Relaxed structures: AlB2N2P

In AlB2N2P, every B atom was replaced by Ga or In. Each began in the structure of AlB2N2P, and the atoms and the lattice relaxed within its symmetry.

AlB2N2P (I-4m2), relaxed in revTPSS (VASP):
{"group": "I-4m2", "cell": {"a": 2.984, "c": 12.663}, "sites": [["Al", "2a", 0, 0, 0], ["B", "4e", 0, 0, 0.344], ["N", "4f", 0, 0.5, 0.0885], ["P", "2d", 0, 0.5, 0.75]]}

AlIn2N2P (I-4m2), relaxed in PBEsol (VASP):
{"group": "I-4m2", "cell": {"a": 3.623, "c": 14.754}, "sites": [["Al", "2a", 0, 0, 0], ["In", "4e", 0, 0, 0.3629], ["N", "4f", 0, 0.5, 0.0535], ["P", "2d", 0, 0.5, 0.75]]}

AlIn2N2P (I-4m2), relaxed in revTPSS (VASP):
{"group": "I-4m2", "cell": {"a": 3.658, "c": 14.643}, "sites": [["Al", "2a", 0, 0, 0], ["In", "4e", 0, 0, 0.3643], ["N", "4f", 0, 0.5, 0.0511], ["P", "2d", 0, 0.5, 0.75]]}
